Relaxed structures: Ti3In3Al2

In Ti3In3Al2, every Ti atom was replaced by Zr, Hf or Ta. Each began in the structure of Ti3In3Al2, and the atoms and the lattice relaxed within its symmetry.

Ti3In3Al2 (P-62m), relaxed in LDA (VASP):
{"group": "P-62m", "cell": {"a": 7.294, "c": 3.053}, "sites": [["Al", "2d", "1/3", "2/3", 0.5], ["In", "3g", 0, 0.2424, 0.5], ["Ti", "3f", 0, 0.6006, 0]]}

Ti3In3Al2 (P-62m), relaxed in vdW-DF3-opt2 (Quantum ESPRESSO):
{"group": "P-62m", "cell": {"a": 7.429, "c": 3.081}, "sites": [["Al", "2d", "1/3", "2/3", 0.5], ["In", "3g", 0, 0.2427, 0.5], ["Ti", "3f", 0, 0.6022, 0]]}

Ti3In3Al2 (P-62m), relaxed in r2SCAN+SOC (our DFT code):
{"group": "P-62m", "cell": {"a": 7.425, "c": 3.095}, "sites": [["Al", "2d", "1/3", "2/3", 0.5], ["In", "3g", 0, 0.243, 0.5], ["Ti", "3f", 0, 0.5998, 0]]}

Ti3In3Al2 (P-62m), relaxed in HSE06 (our DFT code):
{"group": "P-62m", "cell": {"a": 7.44, "c": 3.065}, "sites": [["Al", "2d", "1/3", "2/3", 0.5], ["In", "3g", 0, 0.2415, 0.5], ["Ti", "3f", 0, 0.5972, 0]]}

Zr3In3Al2 (P-62m), unstable to distortion according to a learned potential, relaxed in PBEsol (our DFT code):
{"group": "P-62m", "cell": {"a": 7.569, "c": 3.298}, "sites": [["Al", "2d", "1/3", "2/3", 0.5], ["In", "3g", 0, 0.24, 0.5], ["Zr", "3f", 0, 0.6002, 0]]}

Zr3In3Al2 (P-62m), unstable to distortion according to a learned potential, relaxed in vdW-DF3-opt2 (Quantum ESPRESSO):
{"group": "P-62m", "cell": {"a": 7.621, "c": 3.314}, "sites": [["Al", "2d", "1/3", "2/3", 0.5], ["In", "3g", 0, 0.2403, 0.5], ["Zr", "3f", 0, 0.6014, 0]]}

Zr3In3Al2 (P-62m), unstable to distortion according to a learned potential, relaxed in r2SCAN+SOC (our DFT code):
{"group": "P-62m", "cell": {"a": 7.627, "c": 3.329}, "sites": [["Al", "2d", "1/3", "2/3", 0.5], ["In", "3g", 0, 0.2411, 0.5], ["Zr", "3f", 0, 0.6001, 0]]}

Zr3In3Al2 (P-62m), unstable to distortion according to a learned potential, relaxed in HSE06 (our DFT code):
{"group": "P-62m", "cell": {"a": 7.653, "c": 3.293}, "sites": [["Al", "2d", "1/3", "2/3", 0.5], ["In", "3g", 0, 0.24, 0.5], ["Zr", "3f", 0, 0.5997, 0]]}

Hf3In3Al2 (P-62m), unstable to distortion according to a learned potential, relaxed in PBEsol (our DFT code):
{"group": "P-62m", "cell": {"a": 7.6, "c": 3.21}, "sites": [["Al", "2d", "1/3", "2/3", 0.5], ["Hf", "3f", 0, 0.6005, 0], ["In", "3g", 0, 0.2398, 0.5]]}

Hf3In3Al2 (P-62m), unstable to distortion according to a learned potential, relaxed in vdW-DF3-opt2 (Quantum ESPRESSO):
{"group": "P-62m", "cell": {"a": 7.661, "c": 3.219}, "sites": [["Al", "2d", "1/3", "2/3", 0.5], ["Hf", "3f", 0, 0.6017, 0], ["In", "3g", 0, 0.24, 0.5]]}

Hf3In3Al2 (P-62m), unstable to distortion according to a learned potential, relaxed in r2SCAN+SOC (our DFT code):
{"group": "P-62m", "cell": {"a": 7.638, "c": 3.231}, "sites": [["Al", "2d", "1/3", "2/3", 0.5], ["Hf", "3f", 0, 0.6003, 0], ["In", "3g", 0, 0.2411, 0.5]]}

Hf3In3Al2 (P-62m), unstable to distortion according to a learned potential, relaxed in HSE06 (our DFT code):
{"group": "P-62m", "cell": {"a": 7.697, "c": 3.212}, "sites": [["Al", "2d", "1/3", "2/3", 0.5], ["Hf", "3f", 0, 0.6011, 0], ["In", "3g", 0, 0.2406, 0.5]]}

Ta3In3Al2 (P-62m), unstable to distortion according to a learned potential, relaxed in PBEsol (our DFT code):
{"group": "P-62m", "cell": {"a": 7.524, "c": 3.003}, "sites": [["Al", "2d", "1/3", "2/3", 0.5], ["In", "3g", 0, 0.2432, 0.5], ["Ta", "3f", 0, 0.6056, 0]]}

Ta3In3Al2 (P-62m), unstable to distortion according to a learned potential, relaxed in LDA (VASP):
{"group": "P-62m", "cell": {"a": 7.461, "c": 2.987}, "sites": [["Al", "2d", "1/3", "2/3", 0.5], ["In", "3g", 0, 0.2431, 0.5], ["Ta", "3f", 0, 0.6058, 0]]}

Ta3In3Al2 (P-62m), unstable to distortion according to a learned potential, relaxed in vdW-DF3-opt2 (Quantum ESPRESSO):
{"group": "P-62m", "cell": {"a": 7.585, "c": 3.01}, "sites": [["Al", "2d", "1/3", "2/3", 0.5], ["In", "3g", 0, 0.2432, 0.5], ["Ta", "3f", 0, 0.6069, 0]]}

Ta3In3Al2 (P-62m), unstable to distortion according to a learned potential, relaxed in r2SCAN+SOC (our DFT code):
{"group": "P-62m", "cell": {"a": 7.557, "c": 3.021}, "sites": [["Al", "2d", "1/3", "2/3", 0.5], ["In", "3g", 0, 0.2447, 0.5], ["Ta", "3f", 0, 0.6058, 0]]}

Ta3In3Al2 (P-62m), unstable to distortion according to a learned potential, relaxed in HSE06 (our DFT code):
{"group": "P-62m", "cell": {"a": 7.542, "c": 3.028}, "sites": [["Al", "2d", "1/3", "2/3", 0.5], ["In", "3g", 0, 0.2436, 0.5], ["Ta", "3f", 0, 0.6051, 0]]}

Zr3In3Al2 (P-62m), held on the lattice of Ti3In3Al2, relaxed in r2SCAN (our DFT code):
{"group": "P-62m", "cell": {"a": 7.424, "c": 3.097}, "sites": [["Al", "2d", "1/3", "2/3", 0.5], ["In", "3g", 0, 0.2357, 0.5], ["Zr", "3f", 0, 0.5965, 0]]}

Zr3In3Al2 (P-62m), held on the lattice of Ti3In3Al2, relaxed in PBEsol (our DFT code):
{"group": "P-62m", "cell": {"a": 7.376, "c": 3.075}, "sites": [["Al", "2d", "1/3", "2/3", 0.5], ["In", "3g", 0, 0.2351, 0.5], ["Zr", "3f", 0, 0.5968, 0]]}

Zr3In3Al2 (P-62m), held on the lattice of Ti3In3Al2, relaxed in vdW-DF3-opt2 (Quantum ESPRESSO):
{"group": "P-62m", "cell": {"a": 7.429, "c": 3.081}, "sites": [["Al", "2d", "1/3", "2/3", 0.5], ["In", "3g", 0, 0.235, 0.5], ["Zr", "3f", 0, 0.5975, 0]]}

Zr3In3Al2 (P-62m), held on the lattice of Ti3In3Al2, relaxed in r2SCAN+SOC (our DFT code):
{"group": "P-62m", "cell": {"a": 7.425, "c": 3.095}, "sites": [["Al", "2d", "1/3", "2/3", 0.5], ["In", "3g", 0, 0.2357, 0.5], ["Zr", "3f", 0, 0.5966, 0]]}

Zr3In3Al2 (P-62m), held on the lattice of Ti3In3Al2, relaxed in HSE06 (our DFT code):
{"group": "P-62m", "cell": {"a": 7.441, "c": 3.064}, "sites": [["Al", "2d", "1/3", "2/3", 0.5], ["In", "3g", 0, 0.2354, 0.5], ["Zr", "3f", 0, 0.5966, 0]]}
